Relaxed structures: YCuTe2

The amount of Ag in YCuTe2 was varied, by putting it in place of one Cu atom in cells of 32 and 16 atoms. In each cell the atoms and the lattice relaxed.

YCuTe2 (P2/m), relaxed in HSE06:
{"group": "P2/m", "cell": {"a": 6.948, "b": 4.342, "c": 7.512, "beta": 90.93}, "sites": [["Cu", "2m", 0.3603, 0, 0.3408], ["Te", "2m", 0.2563, 0, 0.6744], ["Te", "2n", 0.2595, 0.5, 0.1659], ["Y", "1a", 0, 0, 0], ["Y", "1f", 0, 0.5, 0.5]]}

Ag substituting for Cu in YCuTe2 (P2/m), 12.5% Ag, relaxed in HSE06:
32
Lattice="-6.8726 0 -7.5564 7.114 0 -7.5277 -6.9933 -8.7155 -0.0144" pbc="T T T"
Te -5.02 -6.437 -13.907
Te -1.591 -4.369 -12.61
Te -1.576 0 -12.647
Cu -4.264 -4.339 -12.502
Y -6.816 -6.538 -11.339
Y 0.177 -2.178 -11.325
Cu -2.37 0 -10.152
Cu -2.365 -4.361 -10.098
Cu 4.598 0 -10.079
Te -5.041 -4.398 -10
Te 1.916 0 -9.928
Te -8.679 -6.558 -8.834
Te -1.656 -6.539 -8.804
Te -1.686 -2.158 -8.819
Y -6.926 -4.404 -7.572
Y 0.068 -4.311 -7.557
Y 0.116 0 -7.52
Te -5.141 -2.278 -6.365
Te -5.084 -6.536 -6.296
Te 1.909 -2.18 -6.281
Te -1.711 -4.347 -5.068
Cu -4.385 -4.376 -4.96
Ag -4.34 0 -5.033
Te -1.575 0 -5.029
Cu 2.612 0 -4.978
Y -6.889 -6.506 -3.763
Y 0.104 -2.209 -3.749
Cu -2.486 -4.354 -2.556
Te -5.162 -4.318 -2.458
Te 1.842 0 -2.457
Te -1.776 -2.177 -1.262
Y 0.011 0 -0.013

Ag substituting for Cu in YCuTe2 (P2/m), 12.5% Ag, relaxed in PBEsol:
32
Lattice="-6.7132 0 -7.4321 6.8968 0 -7.3568 -6.805 -8.5752 -0.0376" pbc="T T T"
Te -4.844 -6.324 -13.718
Te -1.659 -4.292 -12.387
Te -1.636 0 -12.426
Cu -4.327 -4.266 -12.296
Y -6.665 -6.431 -11.141
Y 0.14 -2.144 -11.104
Cu -2.204 -4.29 -9.891
Cu -2.219 0 -9.948
Te -4.87 -4.325 -9.807
Cu 4.564 0 -9.845
Te 1.902 0 -9.687
Te -8.549 -6.454 -8.648
Te -1.713 -6.432 -8.583
Te -1.744 -2.121 -8.61
Y -6.76 -4.339 -7.447
Y 0.045 -4.237 -7.409
Y -6.697 0 -7.445
Y 0.075 0 -7.369
Te -4.936 -2.251 -6.324
Te -4.898 -6.437 -6.235
Te 1.907 -2.138 -6.197
Te -1.751 -4.283 -4.993
Ag -4.383 0 -4.952
Cu -4.419 -4.309 -4.902
Te -1.624 0 -4.95
Cu 2.413 0 -4.884
Y -6.727 -6.4 -3.713
Y 0.078 -2.175 -3.675
Cu -2.296 -4.285 -2.496
Te -4.962 -4.25 -2.413
Te 1.843 0 -2.391
Te -1.805 -2.143 -1.188

Ag substituting for Cu in YCuTe2 (P2/m), 12.5% Ag, relaxed in r2SCAN:
32
Lattice="-6.8147 0 -7.5277 7.0855 0 -7.5276 -6.9501 -8.7042 0" pbc="T T T"
Te -4.934 -6.419 -13.867
Te -1.585 -4.36 -12.589
Te -1.564 0 -12.625
Cu -4.252 -4.33 -12.46
Y -6.748 -6.528 -11.302
Y 0.203 -2.177 -11.302
Cu -2.287 -4.354 -10.082
Cu -2.302 0 -10.14
Cu 4.63 0 -10.079
Te -4.958 -4.39 -9.966
Te 1.955 0 -9.891
Te -8.635 -6.551 -8.812
Te -1.656 -6.53 -8.794
Te -1.685 -2.153 -8.812
Y -6.868 -4.403 -7.545
Y 0.082 -4.302 -7.545
Y 0.129 0 -7.501
Te -5.012 -6.531 -6.259
Te -5.07 -2.285 -6.339
Te 1.938 -2.174 -6.259
Te -1.721 -4.344 -5.061
Ag -4.349 0 -4.998
Te -1.583 0 -5.023
Cu 2.578 0 -4.959
Cu -4.388 -4.374 -4.933
Y -6.842 -6.497 -3.743
Y 0.108 -2.208 -3.743
Cu -2.422 -4.35 -2.555
Te 1.861 0 -2.452
Te -5.094 -4.315 -2.438
Te -1.791 -2.174 -1.266
Y 0.011 0 -0.015

Ag substituting for Cu in YCuTe2 (P2/m), 25% Ag, relaxed in HSE06:
16
Lattice="-7.0406 -4.3748 -0.0144 7.0406 -4.3748 0.0144 -0.1217 -4.3748 7.5687" pbc="T T T"
Y -7.031 -4.375 -0.014
Te 1.733 -6.474 1.206
Te 1.733 -2.276 1.206
Te -1.806 -8.75 2.478
Ag -4.501 -4.375 2.54
Te -1.726 -4.375 2.527
Cu 2.557 -4.375 2.608
Y -0.02 -6.576 3.795
Y -7.06 -6.548 3.78
Cu -2.63 -8.75 4.99
Cu 4.358 -8.75 5.01
Te 1.73 -4.375 5.105
Te 1.685 -8.75 5.198
Te -1.922 -10.958 6.275
Te -1.922 -6.542 6.275
Y -0.233 -8.75 7.544

Ag substituting for Cu in YCuTe2 (P2/m), 25% Ag, relaxed in PBEsol:
16
Lattice="-6.8429 -4.3067 -0.0177 6.8429 -4.3067 0.0177 -0.1142 -4.3067 7.4256" pbc="T T T"
Y -6.831 -4.307 -0.014
Te 1.77 -6.366 1.137
Te 1.77 -2.248 1.137
Te -1.822 -8.613 2.402
Te -1.739 -4.307 2.45
Ag -4.505 -4.307 2.504
Cu 2.362 -4.307 2.556
Y -0.021 -6.473 3.723
Y -6.864 -6.447 3.706
Cu -2.428 -8.613 4.896
Cu 4.355 -8.613 4.913
Te 1.746 -4.307 5.032
Te 1.706 -8.613 5.144
Te -1.938 -10.786 6.192
Te -1.938 -6.441 6.192
Y -0.222 -8.613 7.399

Ag substituting for Cu in YCuTe2 (P2/m), 25% Ag, relaxed in r2SCAN:
16
Lattice="-6.9957 -4.3709 0.0114 6.9957 -4.3709 -0.0114 -0.1486 -4.3709 7.5589" pbc="T T T"
Te 1.745 -6.46 1.21
Te 1.745 -2.282 1.21
Te -1.833 -8.742 2.469
Te -1.747 -4.371 2.517
Ag -4.522 -4.371 2.58
Cu 2.499 -4.371 2.62
Y -0.033 -6.57 3.79
Y -7.029 -6.543 3.802
Cu -2.594 -8.742 4.97
Cu 4.349 -8.742 4.965
Te 1.729 -4.371 5.102
Te 1.682 -8.742 5.207
Te -1.962 -10.947 6.255
Te -1.962 -6.537 6.255
Y -0.262 -8.742 7.531
Y -7.136 -8.742 7.569
